Relaxed structures: In6AsSb5

In In6AsSb5, one Sb atom in 10 (site 3 of 3) was replaced by Si or S. All runs used one cell of 24 atoms, in which the atoms and the lattice relaxed.

In6AsSb5 (P-1), relaxed in r2SCAN:
{"group": "P-1", "cell": {"a": 4.233, "b": 7.413, "c": 11.252, "alpha": 108.79, "beta": 100.55, "gamma": 90.19}, "sites": [["As", "1a", 0, 0, 0], ["In", "2i", 0.0803, 0.7638, 0.161], ["In", "2i", 0.2547, 0.263, 0.506], ["In", "2i", 0.4243, 0.7732, 0.8479], ["Sb", "1e", 0.5, 0.5, 0], ["Sb", "2i", 0.1596, 0.4895, 0.3255], ["Sb", "2i", 0.3331, 0.9981, 0.6635]]}

In6AsSb5 (P-1), relaxed in PBEsol:
{"group": "P-1", "cell": {"a": 4.19, "b": 7.365, "c": 11.146, "alpha": 108.72, "beta": 100.64, "gamma": 90.13}, "sites": [["As", "1a", 0, 0, 0], ["In", "2i", 0.0809, 0.7652, 0.1617], ["In", "2i", 0.254, 0.2658, 0.5065], ["In", "2i", 0.4243, 0.7749, 0.8483], ["Sb", "1e", 0.5, 0.5, 0], ["Sb", "2i", 0.1598, 0.4896, 0.3226], ["Sb", "2i", 0.331, 0.9955, 0.6614]]}

In6AsSb5 (P-1), relaxed in HSE06:
{"group": "P-1", "cell": {"a": 4.208, "b": 7.421, "c": 11.199, "alpha": 108.59, "beta": 100.52, "gamma": 90.17}, "sites": [["As", "1a", 0, 0, 0], ["In", "2i", 0.0806, 0.7649, 0.1614], ["In", "2i", 0.2566, 0.265, 0.5075], ["In", "2i", 0.4249, 0.7749, 0.8484], ["Sb", "1e", 0.5, 0.5, 0], ["Sb", "2i", 0.1569, 0.485, 0.3245], ["Sb", "2i", 0.3329, 0.9995, 0.6621]]}

In6AsSb5 (P-1), relaxed in HISS (doubtful: this method may have relaxed the cell to another structure than the given one):
{"group": "P-1", "cell": {"a": 4.188, "b": 7.708, "c": 11.1, "alpha": 109.12, "beta": 100.75, "gamma": 90.33}, "sites": [["As", "1a", 0, 0, 0], ["In", "2i", 0.0787, 0.3757, 0.1555], ["In", "2i", 0.2643, 0.2492, 0.5143], ["In", "2i", 0.4274, 0.0945, 0.8518], ["Sb", "1e", 0.5, 0.5, 0], ["Sb", "2i", 0.1648, 0.8882, 0.3345], ["Sb", "2i", 0.3284, 0.6282, 0.6599]]}

Si substituting for Sb (site 3 of 3) in In6AsSb5 (P-1), 1 in 10, relaxed in r2SCAN:
24
Lattice="-0.0176 8.4159 0.0121 2.4462 -4.2231 -6.9406 -11.0003 -2.0808 -0.015" pbc="T T T"
Sb -4.879 0.005 -6.927
Sb -1.15 2.099 -6.914
In -7.44 0.017 -5.358
In -7.564 -4.205 -5.272
In -3.684 -2.15 -5.169
In 0.151 -0.124 -5.189
In -3.626 2.141 -5.192
In 0.155 4.317 -5.188
Sb -6.187 -2.094 -3.524
Si 1.223 -2.112 -3.47
Sb -6.135 2.132 -3.511
Sb 1.214 2.096 -3.464
Sb -2.437 -0.02 -3.433
Sb -2.385 4.206 -3.419
In -8.727 -2.205 -1.756
In -4.946 -0.029 -1.751
In -8.723 2.236 -1.755
In -4.888 4.262 -1.775
In -1.008 6.317 -1.671
In -1.132 2.095 -1.585
Sb -7.421 0.013 -0.03
As 0 0 0
Sb -3.693 2.107 -0.017
As -0.009 4.208 0.006

Si substituting for Sb (site 3 of 3) in In6AsSb5 (P-1), 1 in 10, relaxed in PBEsol:
24
Lattice="-0.0056 8.3468 0.0029 2.4189 -4.1775 -6.8955 -10.8873 -2.0792 -0.0056" pbc="T T T"
Sb -4.8 0.001 -6.874
Sb -1.115 2.094 -6.87
In -7.357 0.018 -5.328
In -7.492 -4.179 -5.228
In 0.151 -0.125 -5.154
In -3.58 2.134 -5.16
In 0.165 4.299 -5.163
In -3.651 -2.144 -5.121
Sb -6.146 -2.079 -3.5
Sb -6.075 2.105 -3.483
Si 1.209 -2.089 -3.448
Sb -2.399 -0.015 -3.415
Sb 1.207 2.085 -3.446
Sb -2.328 4.169 -3.398
In -4.823 4.235 -1.777
In -8.639 -2.209 -1.735
In -4.894 -0.044 -1.738
In -8.625 2.215 -1.744
In -0.982 6.269 -1.67
In -1.117 2.072 -1.57
Sb -7.359 -0.004 -0.028
As 0 0 0
Sb -3.674 2.089 -0.024
As -0.003 4.173 0.001

Si substituting for Sb (site 3 of 3) in In6AsSb5 (P-1), 1 in 10, relaxed in HSE06:
24
Lattice="-0.018 8.3737 0.0111 2.4346 -4.2012 -6.939 -10.9783 -2.0698 -0.0257" pbc="T T T"
Sb -4.865 0.004 -6.931
Sb -1.16 2.089 -6.905
In -7.433 0.022 -5.374
In -7.559 -4.184 -5.286
In -3.679 -2.15 -5.167
In 0.146 -0.124 -5.194
In -3.615 2.135 -5.195
In 0.149 4.3 -5.194
Sb -6.183 -2.078 -3.546
Si 1.217 -2.101 -3.47
Sb -6.118 2.132 -3.535
Sb 1.208 2.086 -3.464
Sb -2.444 -0.029 -3.419
Sb -2.379 4.18 -3.407
In -8.711 -2.197 -1.76
In -4.947 -0.032 -1.759
In -8.707 2.227 -1.76
In -4.883 4.253 -1.787
In -1.003 6.287 -1.668
In -1.129 2.081 -1.58
Sb -7.402 0.014 -0.048
As 0 0 0
Sb -3.697 2.099 -0.023
As -0.009 4.187 0.006

S substituting for Sb (site 3 of 3) in In6AsSb5 (P-1), 1 in 10, relaxed in r2SCAN:
24
Lattice="0.0529 8.3991 -0.0316 2.4043 -4.1588 -6.844 -11.1688 -2.1717 -0.0641" pbc="T T T"
Sb -5.018 -4.224 -6.869
Sb -1.271 -2.065 -6.854
In -7.669 -4.228 -5.278
In -7.555 -0.043 -5.343
In 0.098 -0.044 -5.174
In -3.695 2.121 -5.153
In 0.138 4.311 -5.176
In -3.805 -2.144 -5.13
Sb -6.366 -2.18 -3.499
Sb -6.216 2.106 -3.496
S 1.202 -2.079 -3.422
Sb -2.496 -0.037 -3.444
Sb 1.229 2.12 -3.438
Sb -2.346 4.249 -3.441
In -8.85 -2.243 -1.764
In -5.017 -0.053 -1.787
In -8.809 2.113 -1.766
In -4.907 4.212 -1.81
In -1.043 6.297 -1.661
In -1.156 2.112 -1.597
Sb -7.441 4.134 -0.086
Sb -3.694 6.293 -0.07
As 0 0 0
As 0.026 4.2 -0.016

S substituting for Sb (site 3 of 3) in In6AsSb5 (P-1), 1 in 10, relaxed in PBEsol:
24
Lattice="0.0624 8.3277 -0.0388 2.3841 -4.1142 -6.7313 -11.1496 -2.166 -0.0784" pbc="T T T"
Sb -5.05 -4.194 -6.77
Sb -1.311 -2.045 -6.761
In -7.549 -0.039 -5.272
In -7.688 -4.202 -5.198
In 0.095 -0.048 -5.088
In -3.684 2.106 -5.084
In 0.15 4.287 -5.105
In -3.821 -2.132 -5.046
Sb -6.215 2.084 -3.46
Sb -6.373 -2.16 -3.446
S 1.192 -2.057 -3.366
Sb -2.488 -0.036 -3.388
Sb 1.223 2.107 -3.385
Sb -2.33 4.207 -3.402
In -5.019 -0.058 -1.765
In -8.798 2.096 -1.761
In -4.882 4.18 -1.803
In -8.853 -2.239 -1.744
In -1.015 6.25 -1.651
In -1.154 2.087 -1.577
Sb -7.392 4.093 -0.088
Sb -3.653 6.241 -0.078
As 0 0 0
As 0.031 4.164 -0.019

S substituting for Sb (site 3 of 3) in In6AsSb5 (P-1), 1 in 10, relaxed in HSE06:
24
Lattice="0.0701 8.3563 -0.039 2.3864 -4.1263 -6.8029 -11.2071 -2.1833 -0.0889" pbc="T T T"
Sb -5.051 -4.213 -6.84
Sb -1.294 -2.042 -6.828
In -7.721 -4.22 -5.274
In -7.592 -0.06 -5.34
In 0.091 -0.036 -5.151
In 0.145 4.308 -5.153
In -3.842 -2.144 -5.109
In -3.707 2.111 -5.133
Sb -6.415 -2.192 -3.494
Sb -6.229 2.092 -3.491
S 1.193 -2.063 -3.401
Sb -2.522 -0.045 -3.44
Sb 1.228 2.115 -3.421
Sb -2.335 4.239 -3.437
In -8.896 -2.261 -1.778
In -5.044 -0.065 -1.798
In -8.842 2.083 -1.779
In -4.909 4.191 -1.822
In -1.03 6.267 -1.656
In -1.159 2.107 -1.591
Sb -7.457 4.089 -0.102
Sb -3.699 6.26 -0.09
As 0 0 0
As 0.035 4.178 -0.02

S substituting for Sb (site 3 of 3) in In6AsSb5 (P-1), 1 in 10, relaxed in HISS (doubtful: the cells may differ in a second way, such as a distortion that only some of them made, so their differences needn't come from the stated change):
24
Lattice="0.077 8.324 -0.0458 2.376 -4.1027 -6.8053 -11.1267 -2.1845 -0.0695" pbc="T T T"
Sb -4.994 -4.19 -6.827
Sb -1.261 -2.032 -6.815
In -7.65 -4.205 -5.266
In -7.525 -0.07 -5.333
In 0.095 -0.028 -5.156
In -3.807 -2.136 -5.104
In -3.669 2.106 -5.128
In 0.153 4.301 -5.149
Sb -6.371 -2.188 -3.491
Sb -6.162 2.09 -3.479
S 1.188 -2.051 -3.403
Sb -2.511 -0.053 -3.442
Sb 1.227 2.111 -3.426
Sb -2.303 4.225 -3.43
In -8.827 -2.265 -1.771
In -5.005 -0.069 -1.793
In -8.768 2.065 -1.765
In -4.867 4.173 -1.817
In -1.024 6.241 -1.655
In -1.148 2.106 -1.587
Sb -7.412 4.069 -0.105
Sb -3.68 6.227 -0.094
As 0 0 0
As 0.039 4.162 -0.023
